Relaxed structures: Li2O

In Li2O, a fraction x of the Li atoms was replaced by Rb. Every composition used one cell of 12 atoms with 8 of these sites, and the atoms and the lattice relaxed.

RbLi7O4 (P-43m), unstable to distortion according to a learned potential, relaxed in PBEsol (VASP):
{"group": "P-43m", "cell": {"a": 5.016}, "sites": [["Li", "1b", 0.5, 0.5, 0.5], ["Li", "3c", 0, 0.5, 0.5], ["Li", "3d", 0, 0, 0.5], ["O", "4e", 0.2783, 0.2783, 0.7217], ["Rb", "1a", 0, 0, 0]]}

RbLi7O4 (P-43m), unstable to distortion according to a learned potential, relaxed in r2SCAN (VASP):
{"group": "P-43m", "cell": {"a": 5.014}, "sites": [["Li", "1b", 0.5, 0.5, 0.5], ["Li", "3c", 0, 0.5, 0.5], ["Li", "3d", 0, 0, 0.5], ["O", "4e", 0.279, 0.279, 0.721], ["Rb", "1a", 0, 0, 0]]}

Rb5Li3O4 (P-43m), unstable to distortion according to a learned potential, relaxed in PBEsol (VASP):
{"group": "P-43m", "cell": {"a": 6.239}, "sites": [["Li", "3d", 0, 0, 0.5], ["O", "4e", 0.2418, 0.2418, 0.7582], ["Rb", "1a", 0, 0, 0], ["Rb", "1b", 0.5, 0.5, 0.5], ["Rb", "3c", 0, 0.5, 0.5]]}

Rb5Li3O4 (P-43m), unstable to distortion according to a learned potential, relaxed in r2SCAN (VASP):
{"group": "P-43m", "cell": {"a": 6.292}, "sites": [["Li", "3d", 0, 0, 0.5], ["O", "4e", 0.2415, 0.2415, 0.7585], ["Rb", "1a", 0, 0, 0], ["Rb", "1b", 0.5, 0.5, 0.5], ["Rb", "3c", 0, 0.5, 0.5]]}

Rb7LiO4 (P-43m), unstable to distortion according to a learned potential, relaxed in PBEsol (VASP):
{"group": "P-43m", "cell": {"a": 6.55}, "sites": [["Li", "1a", 0, 0, 0], ["O", "4e", 0.2392, 0.2392, 0.2392], ["Rb", "1b", 0.5, 0.5, 0.5], ["Rb", "3c", 0, 0.5, 0.5], ["Rb", "3d", 0, 0, 0.5]]}

Rb7LiO4 (P-43m), unstable to distortion according to a learned potential, relaxed in r2SCAN (VASP):
{"group": "P-43m", "cell": {"a": 6.606}, "sites": [["Li", "1a", 0, 0, 0], ["O", "4e", 0.2385, 0.2385, 0.2385], ["Rb", "1b", 0.5, 0.5, 0.5], ["Rb", "3c", 0, 0.5, 0.5], ["Rb", "3d", 0, 0, 0.5]]}
